Tetragonal HfZrIr6B from first principles

The starting structure is that of Hf2Ir6B (P4/mmm), with half of the Hf replaced by Zr in one ordered arrangement.

The geometry is from PBE (VASP, 520 eV cutoff) under symmetry constraints. Values from the machine-learned potential SevenNet-0 follow a separate relaxation.

Computing times, on virtual CPUs of a shared server
Method | k-points | One run
PBE (VASP) | 8×8×4 | not given
r2SCAN (Quantum ESPRESSO) | 8×8×4 | 16 min on 8 CPUs
SevenNet-0 | n/a | under 1 s on 1 CPU
One run is the wall time to compute the 9-atom cell from scratch, at fixed geometry with those k-points, plus any analysis of its bands, orbitals and charges, which differs between methods.

The density of states is a broadened average over interpolated bands, and can be 20% or more from the value at the Fermi level itself.

Tetragonal, P4mm (No. 99), with a = 4.099 Å, c = 8.002 Å
B 1b (1/2, 1/2, 0.996)
Zr 1a (0, 0, 0.737)
Hf 1a (0, 0, 0.263)
Ir 2c (0, 1/2, 0.004), 2c (0, 1/2, 0.499), 1b (1/2, 1/2, 0.737), 1b (1/2, 1/2, 0.260)

At 0 K, SevenNet-0 finds no imaginary vibration in a supercell of 36 atoms.

Method | Formation energy (eV/atom) | Volume per atom (Å³) | Bulk modulus (GPa) | Density of states at E_F (states/eV per atom)
PBE | −0.752 | 14.94 | n/a | 0.40
SevenNet-0 | −0.741 | 14.96 | 266 | n/a

It has no band gap in PBE, and the states at the Fermi level are mainly Ir d.